Relaxed structures: Ga2AlP3

Biaxial strain was applied to Ga2AlP3 in the (010) plane. Positive strain is tensile. The atoms and the rest of the lattice relaxed, so that the only stress is the imposed one.

Ga2AlP3 (C222), -3% biaxial strain in the (010) plane, relaxed in PBE (VASP):
{"group": "C222", "cell": {"a": 5.342, "b": 16.951, "c": 5.336}, "sites": [["Al", "4h", 0, 0.1667, 0.5], ["Ga", "2a", 0, 0, 0], ["Ga", "2c", 0, 0.5, 0.5], ["Ga", "4g", 0, 0.3336, 0], ["P", "4k", 0.25, 0.25, 0.749], ["P", "8l", 0.2493, 0.0833, 0.2509]]}

Ga2AlP3 (C222), -1.5% biaxial strain in the (010) plane, relaxed in PBE (VASP):
{"group": "C222", "cell": {"a": 5.425, "b": 16.737, "c": 5.419}, "sites": [["Al", "4h", 0, 0.1667, 0.5], ["Ga", "2a", 0, 0, 0], ["Ga", "2c", 0, 0.5, 0.5], ["Ga", "4g", 0, 0.3335, 0], ["P", "4k", 0.25, 0.25, 0.749], ["P", "8l", 0.2494, 0.0834, 0.2508]]}

Ga2AlP3 (C222), +1.5% biaxial strain in the (010) plane, relaxed in PBE (VASP):
{"group": "C222", "cell": {"a": 5.59, "b": 16.297, "c": 5.584}, "sites": [["Al", "4h", 0, 0.1668, 0.5], ["Ga", "2a", 0, 0, 0], ["Ga", "2c", 0, 0.5, 0.5], ["Ga", "4g", 0, 0.3334, 0], ["P", "4k", 0.25, 0.25, 0.7491], ["P", "8l", 0.2495, 0.0836, 0.2507]]}

Ga2AlP3 (C222), +3% biaxial strain in the (010) plane, relaxed in PBE (VASP):
{"group": "C222", "cell": {"a": 5.673, "b": 16.072, "c": 5.666}, "sites": [["Al", "4h", 0, 0.1668, 0.5], ["Ga", "2a", 0, 0, 0], ["Ga", "2c", 0, 0.5, 0.5], ["Ga", "4g", 0, 0.3333, 0], ["P", "4k", 0.25, 0.25, 0.749], ["P", "8l", 0.2495, 0.0837, 0.2506]]}

Ga2AlP3 (C222), +3% biaxial strain in the (010) plane, other dimensions held, relaxed in PBE (VASP):
{"group": "C222", "cell": {"a": 5.673, "b": 16.514, "c": 5.666}, "sites": [["Al", "4h", 0, 0.1668, 0.5], ["Ga", "2a", 0, 0, 0], ["Ga", "2c", 0, 0.5, 0.5], ["Ga", "4g", 0, 0.3334, 0], ["P", "4k", 0.25, 0.25, 0.7487], ["P", "8l", 0.2493, 0.0837, 0.2508]]}
